Relaxed structures: TiNbMoAl2

A uniaxial stress strained TiNbMoAl2 along [001]. Positive strain is tensile. Indices refer to the conventional cell of the ordered crystal (P-1). The atoms and the rest of the lattice relaxed, so that the only stress is the imposed one.

TiNbMoAl2 (P-1), -1% uniaxial strain along [001], relaxed in r2SCAN (VASP):
{"group": "P-1", "cell": {"a": 5.311, "b": 5.319, "c": 6.837, "alpha": 79.69, "beta": 68.0, "gamma": 63.88}, "sites": [["Al", "2i", 0.1589, 0.6464, 0.3869], ["Al", "2i", 0.3435, 0.8496, 0.6127], ["Mo", "1a", 0, 0, 0], ["Mo", "1e", 0.5, 0.5, 0], ["Nb", "2i", 0.2703, 0.1191, 0.2176], ["Ti", "2i", 0.2239, 0.3786, 0.7925]]}

TiNbMoAl2 (P-1), -1% uniaxial strain along [001], relaxed in PBEsol (VASP):
{"group": "P-1", "cell": {"a": 5.265, "b": 5.27, "c": 6.829, "alpha": 80.11, "beta": 67.98, "gamma": 64.08}, "sites": [["Al", "2i", 0.1567, 0.648, 0.3875], ["Al", "2i", 0.3446, 0.8485, 0.6119], ["Mo", "1a", 0, 0, 0], ["Mo", "1e", 0.5, 0.5, 0], ["Nb", "2i", 0.2732, 0.1188, 0.2138], ["Ti", "2i", 0.2219, 0.3795, 0.7956]]}

TiNbMoAl2 (P-1), +1% uniaxial strain along [001], relaxed in r2SCAN (VASP):
{"group": "P-1", "cell": {"a": 5.274, "b": 5.279, "c": 6.945, "alpha": 81.06, "beta": 68.04, "gamma": 64.42}, "sites": [["Al", "2i", 0.0461, 0.1474, 0.612], ["Al", "2i", 0.4512, 0.356, 0.3878], ["Mo", "1a", 0, 0, 0], ["Mo", "1e", 0.5, 0.5, 0], ["Nb", "2i", 0.4882, 0.1179, 0.7833], ["Ti", "2i", 0.0159, 0.3799, 0.2066]]}

TiNbMoAl2 (P-1), +1% uniaxial strain along [001], relaxed in PBEsol (VASP):
{"group": "P-1", "cell": {"a": 5.23, "b": 5.233, "c": 6.918, "alpha": 80.92, "beta": 68.37, "gamma": 64.58}, "sites": [["Al", "2i", 0.0455, 0.1489, 0.6115], ["Al", "2i", 0.4532, 0.3541, 0.3881], ["Mo", "1a", 0, 0, 0], ["Mo", "1e", 0.5, 0.5, 0], ["Nb", "2i", 0.4871, 0.1179, 0.7869], ["Ti", "2i", 0.0172, 0.3803, 0.2035]]}

TiNbMoAl2 (P-1), +2% uniaxial strain along [001], relaxed in r2SCAN (VASP):
{"group": "P-1", "cell": {"a": 5.254, "b": 5.257, "c": 6.965, "alpha": 81.19, "beta": 68.77, "gamma": 64.78}, "sites": [["Al", "2i", 0.0474, 0.1462, 0.6116], ["Al", "2i", 0.4496, 0.3571, 0.3884], ["Mo", "1a", 0, 0, 0], ["Mo", "1e", 0.5, 0.5, 0], ["Nb", "2i", 0.4886, 0.1172, 0.7838], ["Ti", "2i", 0.0154, 0.3805, 0.206]]}

TiNbMoAl2 (P-1), +2% uniaxial strain along [001], relaxed in PBEsol (VASP):
{"group": "P-1", "cell": {"a": 5.213, "b": 5.214, "c": 6.938, "alpha": 81.05, "beta": 69.1, "gamma": 64.85}, "sites": [["Al", "2i", 0.0464, 0.1478, 0.6113], ["Al", "2i", 0.452, 0.3549, 0.3884], ["Mo", "1a", 0, 0, 0], ["Mo", "1e", 0.5, 0.5, 0], ["Nb", "2i", 0.4873, 0.1176, 0.7873], ["Ti", "2i", 0.017, 0.3807, 0.2031]]}

TiNbMoAl2 (P-1), +2% uniaxial strain along [001], other dimensions held, relaxed in r2SCAN (VASP):
{"group": "P-1", "cell": {"a": 5.303, "b": 5.308, "c": 6.996, "alpha": 68.26, "beta": 81.27, "gamma": 64.05}, "sites": [["Al", "2i", 0.1464, 0.0462, 0.6127], ["Al", "2i", 0.3563, 0.4515, 0.3872], ["Mo", "1a", 0, 0, 0], ["Mo", "1e", 0.5, 0.5, 0], ["Nb", "2i", 0.1182, 0.4875, 0.7838], ["Ti", "2i", 0.3797, 0.0169, 0.2056]]}

TiNbMoAl2 (P-1), +2% uniaxial strain along [001], other dimensions held, relaxed in PBEsol (VASP):
{"group": "P-1", "cell": {"a": 5.254, "b": 5.262, "c": 6.97, "alpha": 68.59, "beta": 81.14, "gamma": 64.26}, "sites": [["Al", "2i", 0.1477, 0.0458, 0.6123], ["Al", "2i", 0.3546, 0.453, 0.3875], ["Mo", "1a", 0, 0, 0], ["Mo", "1e", 0.5, 0.5, 0], ["Nb", "2i", 0.1183, 0.4865, 0.7875], ["Ti", "2i", 0.3801, 0.0181, 0.2026]]}
